Relaxed structures: Sc2Ni5Cu5

One point defect at a time was put into Sc2Ni5Cu5: Sc vacancy (next to 10 Cu and 8 Ni); Ni vacancy (next to 5 Cu and 3 Ni); Sc interstitial. The perfect cell has 24 atoms. Its lattice was held, and the atoms relaxed.

Sc2Ni5Cu5 (Pmmm), relaxed in r2SCAN+rVV10:
{"group": "Pmmm", "cell": {"a": 3.927, "b": 4.779, "c": 8.225}, "sites": [["Cu", "1f", 0.5, 0.5, 0], ["Cu", "2q", 0, 0, 0.333], ["Cu", "2r", 0, 0.5, 0.1697], ["Ni", "1d", 0.5, 0, 0.5], ["Ni", "4v", 0.5, 0.2499, 0.252], ["Sc", "1a", 0, 0, 0], ["Sc", "1g", 0, 0.5, 0.5]]}

A neutral Sc vacancy (next to 10 Cu and 8 Ni) in Sc2Ni5Cu5 (Pmmm), 24-atom cell, relaxed in r2SCAN:
{"group": "Fmmm", "cell": {"a": 7.881, "b": 9.591, "c": 16.511}, "sites": [["Cu", "8e", 0.25, 0.25, 0], ["Cu", "8i", 0, 0, 0.1594], ["Cu", "8i", 0, 0, 0.3321], ["Cu", "16m", 0, 0.2376, 0.0824], ["Ni", "8d", 0.25, 0, 0.25], ["Ni", "32p", 0.2424, 0.128, 0.3715], ["Sc", "4b", 0, 0, 0.5], ["Sc", "8c", 0, 0.25, 0.25]]}

A neutral Sc vacancy (next to 10 Cu and 8 Ni) in Sc2Ni5Cu5 (Pmmm), 24-atom cell, relaxed in PBEsol:
{"group": "Fmmm", "cell": {"a": 7.855, "b": 9.552, "c": 16.444}, "sites": [["Cu", "8e", 0.25, 0.25, 0], ["Cu", "8i", 0, 0, 0.1596], ["Cu", "8i", 0, 0, 0.332], ["Cu", "16m", 0, 0.2377, 0.0824], ["Ni", "8d", 0.25, 0, 0.25], ["Ni", "32p", 0.2425, 0.1278, 0.3717], ["Sc", "4b", 0, 0, 0.5], ["Sc", "8c", 0, 0.25, 0.25]]}

A neutral Sc vacancy (next to 10 Cu and 8 Ni) in Sc2Ni5Cu5 (Pmmm), 24-atom cell, relaxed in r2SCAN+rVV10:
{"group": "Fmmm", "cell": {"a": 7.855, "b": 9.557, "c": 16.45}, "sites": [["Cu", "8e", 0.25, 0.25, 0], ["Cu", "8i", 0, 0, 0.1591], ["Cu", "8i", 0, 0, 0.332], ["Cu", "16m", 0, 0.2369, 0.0822], ["Ni", "8d", 0.25, 0, 0.25], ["Ni", "32p", 0.2423, 0.1279, 0.3717], ["Sc", "4b", 0, 0, 0.5], ["Sc", "8c", 0, 0.25, 0.25]]}

A neutral Ni vacancy (next to 5 Cu and 3 Ni) in Sc2Ni5Cu5 (Pmmm), 24-atom cell, relaxed in r2SCAN:
23
Lattice="3.9406 4.7955 0 3.9406 -4.7955 0 -3.9406 0 -8.2553" pbc="T T T"
Cu -1.97 -2.319 -8.237
Cu -1.97 2.316 -8.223
Cu 0.041 -2.431 -6.818
Cu -0.041 2.365 -6.818
Ni 1.97 -1.173 -6.229
Ni 1.97 1.186 -6.219
Ni 1.97 3.554 -6.089
Cu -0.048 0.042 -5.543
Cu 3.989 0.042 -5.543
Ni 1.97 0.019 -4.163
Ni 1.97 -4.764 -4.131
Sc 0.178 2.427 -4.093
Sc 3.762 2.427 -4.093
Cu 0.002 0.014 -2.768
Cu 3.939 0.014 -2.768
Ni 1.97 -1.213 -2.123
Ni 1.97 1.189 -2.089
Ni 1.97 3.594 -2.079
Ni 5.911 1.191 -2.035
Cu 3.941 -2.411 -1.379
Cu 3.94 2.384 -1.379
Sc 4.139 -0.03 -0.034
Sc 7.683 -0.03 -0.034

A neutral Ni vacancy (next to 5 Cu and 3 Ni) in Sc2Ni5Cu5 (Pmmm), 24-atom cell, relaxed in PBEsol:
23
Lattice="3.9275 4.7759 0 3.9275 -4.7759 0 -3.9275 0 -8.2221" pbc="T T T"
Cu -1.964 -2.278 -8.199
Cu -1.964 2.322 -8.188
Cu 0.035 -2.431 -6.793
Cu -0.035 2.345 -6.793
Ni 1.964 -1.221 -6.152
Ni 1.964 1.138 -6.24
Ni 1.964 3.504 -6.017
Cu -0.047 0.035 -5.527
Cu 3.975 0.035 -5.527
Ni 1.964 -4.669 -4.128
Ni 1.964 0.048 -4.149
Sc 0.154 2.416 -4.081
Sc 3.773 2.416 -4.081
Cu 0 0.019 -2.761
Cu 3.928 0.019 -2.761
Ni 1.964 -1.209 -2.129
Ni 1.964 1.183 -2.069
Ni 1.964 3.575 -2.102
Ni 5.891 1.181 -1.998
Cu 3.93 -2.395 -1.372
Cu 3.925 2.381 -1.372
Sc 4.125 -0.028 -0.038
Sc 7.657 -0.028 -0.038

A neutral Ni vacancy (next to 5 Cu and 3 Ni) in Sc2Ni5Cu5 (Pmmm), 24-atom cell, relaxed in r2SCAN+rVV10:
23
Lattice="3.9274 4.7787 0 3.9274 -4.7787 0 -3.9274 0 -8.2252" pbc="T T T"
Cu -1.964 -2.307 -8.205
Cu -1.964 2.311 -8.191
Cu 0.041 -2.428 -6.793
Cu -0.041 2.351 -6.793
Ni 1.964 -1.188 -6.186
Ni 1.964 1.171 -6.204
Ni 1.964 3.539 -6.062
Cu -0.049 0.043 -5.525
Cu 3.976 0.043 -5.525
Ni 1.964 -4.717 -4.125
Ni 1.964 0.022 -4.147
Sc 0.152 2.419 -4.08
Sc 3.775 2.419 -4.08
Cu 0.001 0.016 -2.76
Cu 3.927 0.016 -2.76
Ni 1.964 -1.208 -2.115
Ni 1.964 1.182 -2.075
Ni 1.964 3.579 -2.085
Ni 5.891 1.187 -2.024
Cu 3.929 -2.402 -1.372
Cu 3.926 2.377 -1.372
Sc 4.111 -0.031 -0.034
Sc 7.671 -0.031 -0.034

A neutral Sc interstitial in Sc2Ni5Cu5 (Pmmm), 24-atom cell, relaxed in r2SCAN:
{"group": "Fmmm", "cell": {"a": 7.881, "b": 9.591, "c": 16.511}, "sites": [["Cu", "8h", 0, 0.2407, 0], ["Cu", "16j", 0.25, 0.25, 0.0831], ["Cu", "16n", 0.2485, 0, 0.3357], ["Ni", "8i", 0, 0, 0.249], ["Ni", "16m", 0, 0.1251, 0.1282], ["Ni", "16m", 0, 0.1329, 0.3664], ["Sc", "4b", 0, 0, 0.5], ["Sc", "8f", 0.25, 0.25, 0.25], ["Sc", "8g", 0.1696, 0, 0]]}

A neutral Sc interstitial in Sc2Ni5Cu5 (Pmmm), 24-atom cell, relaxed in PBEsol:
{"group": "Fmmm", "cell": {"a": 7.855, "b": 9.552, "c": 16.444}, "sites": [["Cu", "8h", 0, 0.2407, 0], ["Cu", "16j", 0.25, 0.25, 0.0831], ["Cu", "16n", 0.2485, 0, 0.3355], ["Ni", "8i", 0, 0, 0.249], ["Ni", "16m", 0, 0.125, 0.1281], ["Ni", "16m", 0, 0.1328, 0.3666], ["Sc", "4b", 0, 0, 0.5], ["Sc", "8f", 0.25, 0.25, 0.25], ["Sc", "8g", 0.1693, 0, 0]]}

A neutral Sc interstitial in Sc2Ni5Cu5 (Pmmm), 24-atom cell, relaxed in r2SCAN+rVV10:
{"group": "Fmmm", "cell": {"a": 7.855, "b": 9.557, "c": 16.45}, "sites": [["Cu", "8h", 0, 0.2407, 0], ["Cu", "16j", 0.25, 0.25, 0.083], ["Cu", "16n", 0.2485, 0, 0.3357], ["Ni", "8i", 0, 0, 0.249], ["Ni", "16m", 0, 0.1251, 0.1283], ["Ni", "16m", 0, 0.133, 0.3664], ["Sc", "4b", 0, 0, 0.5], ["Sc", "8f", 0.25, 0.25, 0.25], ["Sc", "8g", 0.1699, 0, 0]]}
